Relaxed structures: TiNbN2

Biaxial strain was applied to TiNbN2 in the (001) plane. Positive strain is tensile. The atoms and the rest of the lattice relaxed, so that the only stress is the imposed one.

TiNbN2 (P4/mmm), -0.8% biaxial strain in the (001) plane, relaxed in PBEsol (Quantum ESPRESSO):
{"group": "P4/mmm", "cell": {"a": 3.023, "c": 4.301}, "sites": [["N", "1a", 0, 0, 0], ["N", "1d", 0.5, 0.5, 0.5], ["Nb", "1c", 0.5, 0.5, 0], ["Ti", "1b", 0, 0, 0.5]]}

TiNbN2 (P4/mmm), -1.6% biaxial strain in the (001) plane, relaxed in PBEsol (Quantum ESPRESSO):
{"group": "P4/mmm", "cell": {"a": 2.999, "c": 4.318}, "sites": [["N", "1a", 0, 0, 0], ["N", "1d", 0.5, 0.5, 0.5], ["Nb", "1c", 0.5, 0.5, 0], ["Ti", "1b", 0, 0, 0.5]]}

TiNbN2 (P4/mmm), -2.4% biaxial strain in the (001) plane, relaxed in PBEsol (Quantum ESPRESSO):
{"group": "P4/mmm", "cell": {"a": 2.974, "c": 4.333}, "sites": [["N", "1a", 0, 0, 0], ["N", "1d", 0.5, 0.5, 0.5], ["Nb", "1c", 0.5, 0.5, 0], ["Ti", "1b", 0, 0, 0.5]]}

TiNbN2 (P4/mmm), -2.4% biaxial strain in the (001) plane, other dimensions held, relaxed in PBEsol (Quantum ESPRESSO):
{"group": "P4/mmm", "cell": {"a": 2.974, "c": 4.284}, "sites": [["N", "1a", 0, 0, 0], ["N", "1d", 0.5, 0.5, 0.5], ["Nb", "1c", 0.5, 0.5, 0], ["Ti", "1b", 0, 0, 0.5]]}
